Relaxed structures: In4Al2As5Sb

One point defect at a time was put into In4Al2As5Sb: In-on-As antisite (site 1 of 5); Sb interstitial. The perfect cell has 36 atoms. Its lattice was held, and the atoms relaxed.

In4Al2As5Sb (P3m1), relaxed in r2SCAN (VASP):
{"group": "P3m1", "cell": {"a": 4.266, "c": 21.026}, "sites": [["Al", "1a", 0, 0, 0.1322], ["Al", "1b", "1/3", "2/3", 0.2835], ["As", "1a", 0, 0, 0.0158], ["As", "1a", 0, 0, 0.4874], ["As", "1b", "1/3", "2/3", 0.1663], ["As", "1c", "2/3", "1/3", 0.3174], ["As", "1c", "2/3", "1/3", 0.8468], ["In", "1a", 0, 0, 0.6118], ["In", "1b", "1/3", "2/3", 0.8036], ["In", "1c", "2/3", "1/3", 0.4436], ["In", "1c", "2/3", "1/3", 0.9725], ["Sb", "1b", "1/3", "2/3", 0.6691]]}

In4Al2As5Sb (P3m1), relaxed in PBEsol (VASP):
{"group": "P3m1", "cell": {"a": 4.257, "c": 20.956}, "sites": [["Al", "1a", 0, 0, 0.1324], ["Al", "1b", "1/3", "2/3", 0.2839], ["As", "1a", 0, 0, 0.0154], ["As", "1a", 0, 0, 0.4875], ["As", "1b", "1/3", "2/3", 0.1661], ["As", "1c", "2/3", "1/3", 0.3176], ["As", "1c", "2/3", "1/3", 0.8466], ["In", "1a", 0, 0, 0.612], ["In", "1b", "1/3", "2/3", 0.8034], ["In", "1c", "2/3", "1/3", 0.4438], ["In", "1c", "2/3", "1/3", 0.9722], ["Sb", "1b", "1/3", "2/3", 0.6692]]}

A neutral In-on-As antisite (site 1 of 5) in In4Al2As5Sb (P3m1), 36-atom cell, spin-polarized, relaxed in r2SCAN (VASP):
{"group": "P31m", "cell": {"a": 7.389, "c": 21.026}, "sites": [["Al", "1a", 0, 0, 0.8571], ["Al", "2b", "1/3", "2/3", 0.8665], ["Al", "3c", 0, 0.6628, 0.7138], ["As", "1a", 0, 0, 0.5136], ["As", "2b", "1/3", "2/3", 0.5131], ["As", "2b", "1/3", "2/3", 0.9846], ["As", "3c", 0, 0.3309, 0.681], ["As", "3c", 0, 0.3378, 0.157], ["As", "3c", 0, 0.6615, 0.8298], ["In", "1a", 0, 0, 0.391], ["In", "1a", 0, 0, 0.9783], ["In", "2b", "1/3", "2/3", 0.3896], ["In", "3c", 0, 0.3332, 0.5563], ["In", "3c", 0, 0.339, 0.0316], ["In", "3c", 0, 0.67, 0.1987], ["Sb", "3c", 0, 0.6683, 0.3327]]}

A neutral In-on-As antisite (site 1 of 5) in In4Al2As5Sb (P3m1), 36-atom cell, spin-polarized, relaxed in PBEsol (VASP):
{"group": "P31m", "cell": {"a": 7.373, "c": 20.956}, "sites": [["Al", "1a", 0, 0, 0.8553], ["Al", "2b", "1/3", "2/3", 0.8667], ["Al", "3c", 0, 0.6631, 0.7136], ["As", "1a", 0, 0, 0.5136], ["As", "2b", "1/3", "2/3", 0.5132], ["As", "2b", "1/3", "2/3", 0.9851], ["As", "3c", 0, 0.3307, 0.6813], ["As", "3c", 0, 0.3375, 0.157], ["As", "3c", 0, 0.6615, 0.8303], ["In", "1a", 0, 0, 0.3907], ["In", "1a", 0, 0, 0.9775], ["In", "2b", "1/3", "2/3", 0.3896], ["In", "3c", 0, 0.3331, 0.5562], ["In", "3c", 0, 0.3383, 0.0318], ["In", "3c", 0, 0.6703, 0.1986], ["Sb", "3c", 0, 0.6681, 0.3324]]}

A neutral Sb interstitial in In4Al2As5Sb (P3m1), 36-atom cell, relaxed in r2SCAN (VASP) (doubtful: the cell, or its vacuum, may be too small for this result):
37
Lattice="6.3991 3.6945 0 6.3991 -3.6945 0 0 0 -21.0261" pbc="T T T"
In 6.399 -0.971 -20.647
In 10.641 -0.996 -20.522
In 2.118 -0.963 -20.415
As 6.342 -1.166 -18.073
As 10.553 -1.173 -17.915
As 2.106 -1.06 -17.772
In 6.326 1.276 -17.173
In 4.266 -2.423 -16.98
In 8.384 -2.255 -16.767
Sb 6.022 -2.597 -14.567
Sb 8.942 0.074 -14.488
Sb 6.058 0.293 -14.425
Sb 2.359 -0.595 -14.131
In 8.709 -1.934 -12.184
In 4.272 -1.89 -12.125
In 6.828 2.018 -12.144
As 6.41 -3.166 -10.378
As 8.563 0.538 -10.355
As 4.268 0.559 -10.368
In 6.419 -0.669 -9.261
In 2.179 -0.679 -9.204
In 10.721 -0.719 -9.221
As 6.379 -0.854 -6.627
As 2.118 -0.849 -6.589
As 10.647 -0.846 -6.598
Al 4.259 -2.09 -5.928
Al 8.509 -2.083 -5.927
Al 6.379 1.596 -5.932
As 4.262 -2.139 -3.494
As 8.508 -2.13 -3.489
As 6.382 1.544 -3.496
Al 6.388 -3.399 -2.801
Al 4.234 0.312 -2.812
Al 8.529 0.331 -2.803
As 6.39 -3.466 -0.38
As 4.223 0.252 -0.395
As 8.542 0.3 -0.382

A neutral Sb interstitial in In4Al2As5Sb (P3m1), 36-atom cell, relaxed in PBEsol (VASP) (doubtful: the cell, or its vacuum, may be too small for this result):
37
Lattice="6.3851 3.6864 0 6.3851 -3.6864 0 0 0 -20.9561" pbc="T T T"
In 6.367 -0.977 -20.539
In 10.609 -1 -20.421
In 2.096 -0.975 -20.34
As 6.275 -1.173 -17.958
As 10.495 -1.172 -17.811
As 2.047 -1.064 -17.708
In 6.272 1.267 -17.037
In 4.182 -2.407 -16.874
In 8.331 -2.268 -16.689
Sb 6.071 -2.658 -14.476
Sb 8.908 0.088 -14.456
Sb 5.931 0.262 -14.322
Sb 2.366 -0.571 -14.134
In 8.579 -1.899 -12.151
In 4.275 -1.96 -12.092
In 6.791 1.984 -12.084
As 4.338 0.573 -10.489
As 6.471 -3.108 -10.38
As 8.616 0.555 -10.336
In 10.756 -0.731 -9.226
In 2.26 -0.641 -9.226
In 6.433 -0.641 -9.241
As 2.139 -0.832 -6.605
As 6.384 -0.837 -6.613
As 10.648 -0.839 -6.599
Al 4.262 -2.075 -5.927
Al 8.512 -2.071 -5.926
Al 6.388 1.607 -5.928
As 4.255 -2.133 -3.483
As 8.494 -2.125 -3.478
As 6.377 1.546 -3.483
Al 6.375 -3.387 -2.791
Al 4.231 0.316 -2.803
Al 8.511 0.328 -2.791
As 6.363 -3.462 -0.361
As 4.201 0.247 -0.375
As 8.511 0.283 -0.36
